Relaxed structures: Ti2MoCoIr2Si3

In Ti2MoCoIr2Si3, every Ti atom was replaced by V, Zr, Hf or Ta. Each began in the structure of Ti2MoCoIr2Si3, and the atoms and the lattice relaxed within its symmetry.

Ti2MoCoIr2Si3 (Amm2), relaxed in PBEsol (VASP):
{"group": "Amm2", "cell": {"a": 3.725, "b": 10.631, "c": 6.192}, "sites": [["Co", "2a", 0, 0, 0.2423], ["Ir", "4d", 0, 0.1287, 0.8807], ["Mo", "2b", 0.5, 0, 0.5781], ["Si", "2b", 0.5, 0, 0.0011], ["Si", "4d", 0, 0.1569, 0.4957], ["Ti", "4e", 0.5, 0.2099, 0.2128]]}

Zr2MoCoIr2Si3 (Amm2), held on the lattice of Ti2MoCoIr2Si3, relaxed in PBEsol (VASP):
{"group": "Amm2", "cell": {"a": 3.725, "b": 10.631, "c": 6.192}, "sites": [["Co", "2a", 0, 0, 0.2407], ["Ir", "4d", 0, 0.127, 0.8839], ["Mo", "2b", 0.5, 0, 0.5777], ["Si", "2b", 0.5, 0, 0.9852], ["Si", "4d", 0, 0.1513, 0.501], ["Zr", "4e", 0.5, 0.2069, 0.2134]]}
